Relaxed structures: Ta4AlW5

Biaxial strain was applied to Ta4AlW5 in the (100) plane. Positive strain is tensile. The atoms and the rest of the lattice relaxed, so that the only stress is the imposed one.

Ta4AlW5 (P4/mmm), -2.4% biaxial strain in the (100) plane, relaxed in r2SCAN:
{"group": "Pmmm", "cell": {"a": 3.199, "b": 3.357, "c": 15.021}, "sites": [["Al", "1a", 0, 0, 0], ["Ta", "2q", 0, 0, 0.1898], ["Ta", "2q", 0, 0, 0.3964], ["W", "1h", 0.5, 0.5, 0.5], ["W", "2t", 0.5, 0.5, 0.0884], ["W", "2t", 0.5, 0.5, 0.2936]]}

Ta4AlW5 (P4/mmm), -2.4% biaxial strain in the (100) plane, relaxed in PBEsol:
{"group": "Pmmm", "cell": {"a": 3.181, "b": 3.34, "c": 14.943}, "sites": [["Al", "1a", 0, 0, 0], ["Ta", "2q", 0, 0, 0.1901], ["Ta", "2q", 0, 0, 0.3966], ["W", "1h", 0.5, 0.5, 0.5], ["W", "2t", 0.5, 0.5, 0.089], ["W", "2t", 0.5, 0.5, 0.2938]]}

Ta4AlW5 (P4/mmm), -2.4% biaxial strain in the (100) plane, relaxed in HSE06:
{"group": "Pmmm", "cell": {"a": 3.196, "b": 3.356, "c": 15.003}, "sites": [["Al", "1a", 0, 0, 0], ["Ta", "2q", 0, 0, 0.1896], ["Ta", "2q", 0, 0, 0.3964], ["W", "1h", 0.5, 0.5, 0.5], ["W", "2t", 0.5, 0.5, 0.088], ["W", "2t", 0.5, 0.5, 0.2936]]}

Ta4AlW5 (P4/mmm), -1.2% biaxial strain in the (100) plane, relaxed in r2SCAN:
{"group": "Pmmm", "cell": {"a": 3.238, "b": 3.317, "c": 15.206}, "sites": [["Al", "1a", 0, 0, 0], ["Ta", "2q", 0, 0, 0.1897], ["Ta", "2q", 0, 0, 0.3964], ["W", "1h", 0.5, 0.5, 0.5], ["W", "2t", 0.5, 0.5, 0.0883], ["W", "2t", 0.5, 0.5, 0.2937]]}

Ta4AlW5 (P4/mmm), -1.2% biaxial strain in the (100) plane, relaxed in PBEsol:
{"group": "Pmmm", "cell": {"a": 3.221, "b": 3.3, "c": 15.127}, "sites": [["Al", "1a", 0, 0, 0], ["Ta", "2q", 0, 0, 0.1901], ["Ta", "2q", 0, 0, 0.3966], ["W", "1h", 0.5, 0.5, 0.5], ["W", "2t", 0.5, 0.5, 0.0889], ["W", "2t", 0.5, 0.5, 0.2939]]}

Ta4AlW5 (P4/mmm), -1.2% biaxial strain in the (100) plane, relaxed in HSE06:
{"group": "Pmmm", "cell": {"a": 3.236, "b": 3.315, "c": 15.188}, "sites": [["Al", "1a", 0, 0, 0], ["Ta", "2q", 0, 0, 0.1896], ["Ta", "2q", 0, 0, 0.3964], ["W", "1h", 0.5, 0.5, 0.5], ["W", "2t", 0.5, 0.5, 0.0879], ["W", "2t", 0.5, 0.5, 0.2937]]}

Ta4AlW5 (P4/mmm), +1.2% biaxial strain in the (100) plane, relaxed in r2SCAN:
{"group": "Pmmm", "cell": {"a": 3.237, "b": 3.317, "c": 15.575}, "sites": [["Al", "1a", 0, 0, 0], ["Ta", "2q", 0, 0, 0.1896], ["Ta", "2q", 0, 0, 0.3965], ["W", "1h", 0.5, 0.5, 0.5], ["W", "2t", 0.5, 0.5, 0.0882], ["W", "2t", 0.5, 0.5, 0.2937]]}

Ta4AlW5 (P4/mmm), +1.2% biaxial strain in the (100) plane, relaxed in PBEsol:
{"group": "Pmmm", "cell": {"a": 3.22, "b": 3.299, "c": 15.495}, "sites": [["Al", "1a", 0, 0, 0], ["Ta", "2q", 0, 0, 0.19], ["Ta", "2q", 0, 0, 0.3967], ["W", "1h", 0.5, 0.5, 0.5], ["W", "2t", 0.5, 0.5, 0.0891], ["W", "2t", 0.5, 0.5, 0.2941]]}

Ta4AlW5 (P4/mmm), +1.2% biaxial strain in the (100) plane, relaxed in HSE06:
{"group": "Pmmm", "cell": {"a": 3.231, "b": 3.314, "c": 15.557}, "sites": [["Al", "1a", 0, 0, 0], ["Ta", "2q", 0, 0, 0.1894], ["Ta", "2q", 0, 0, 0.3965], ["W", "1h", 0.5, 0.5, 0.5], ["W", "2t", 0.5, 0.5, 0.0874], ["W", "2t", 0.5, 0.5, 0.2935]]}

Ta4AlW5 (P4/mmm), +2.4% biaxial strain in the (100) plane, relaxed in r2SCAN:
{"group": "Pmmm", "cell": {"a": 3.2, "b": 3.356, "c": 15.76}, "sites": [["Al", "1a", 0, 0, 0], ["Ta", "2q", 0, 0, 0.1896], ["Ta", "2q", 0, 0, 0.3966], ["W", "1h", 0.5, 0.5, 0.5], ["W", "2t", 0.5, 0.5, 0.0879], ["W", "2t", 0.5, 0.5, 0.2936]]}

Ta4AlW5 (P4/mmm), +2.4% biaxial strain in the (100) plane, relaxed in PBEsol:
{"group": "Pmmm", "cell": {"a": 3.183, "b": 3.338, "c": 15.678}, "sites": [["Al", "1a", 0, 0, 0], ["Ta", "2q", 0, 0, 0.1901], ["Ta", "2q", 0, 0, 0.3968], ["W", "1h", 0.5, 0.5, 0.5], ["W", "2t", 0.5, 0.5, 0.0892], ["W", "2t", 0.5, 0.5, 0.2941]]}

Ta4AlW5 (P4/mmm), +2.4% biaxial strain in the (100) plane, relaxed in HSE06:
{"group": "Pmmm", "cell": {"a": 3.195, "b": 3.354, "c": 15.741}, "sites": [["Al", "1a", 0, 0, 0], ["Ta", "2q", 0, 0, 0.1895], ["Ta", "2q", 0, 0, 0.3965], ["W", "1h", 0.5, 0.5, 0.5], ["W", "2t", 0.5, 0.5, 0.0867], ["W", "2t", 0.5, 0.5, 0.2934]]}

Ta4AlW5 (P4/mmm), +2.4% biaxial strain in the (100) plane, other dimensions held, relaxed in r2SCAN:
{"group": "Pmmm", "cell": {"a": 3.277, "b": 3.356, "c": 15.76}, "sites": [["Al", "1a", 0, 0, 0], ["Ta", "2q", 0, 0, 0.1894], ["Ta", "2q", 0, 0, 0.3965], ["W", "1h", 0.5, 0.5, 0.5], ["W", "2t", 0.5, 0.5, 0.0883], ["W", "2t", 0.5, 0.5, 0.2936]]}

Ta4AlW5 (P4/mmm), +2.4% biaxial strain in the (100) plane, other dimensions held, relaxed in PBEsol:
{"group": "Pmmm", "cell": {"a": 3.26, "b": 3.338, "c": 15.678}, "sites": [["Al", "1a", 0, 0, 0], ["Ta", "2q", 0, 0, 0.1899], ["Ta", "2q", 0, 0, 0.3966], ["W", "1h", 0.5, 0.5, 0.5], ["W", "2t", 0.5, 0.5, 0.0892], ["W", "2t", 0.5, 0.5, 0.2941]]}

Ta4AlW5 (P4/mmm), +2.4% biaxial strain in the (100) plane, other dimensions held, relaxed in HSE06:
{"group": "Pmmm", "cell": {"a": 3.275, "b": 3.354, "c": 15.741}, "sites": [["Al", "1a", 0, 0, 0], ["Ta", "2q", 0, 0, 0.1892], ["Ta", "2q", 0, 0, 0.3964], ["W", "1h", 0.5, 0.5, 0.5], ["W", "2t", 0.5, 0.5, 0.0872], ["W", "2t", 0.5, 0.5, 0.2935]]}
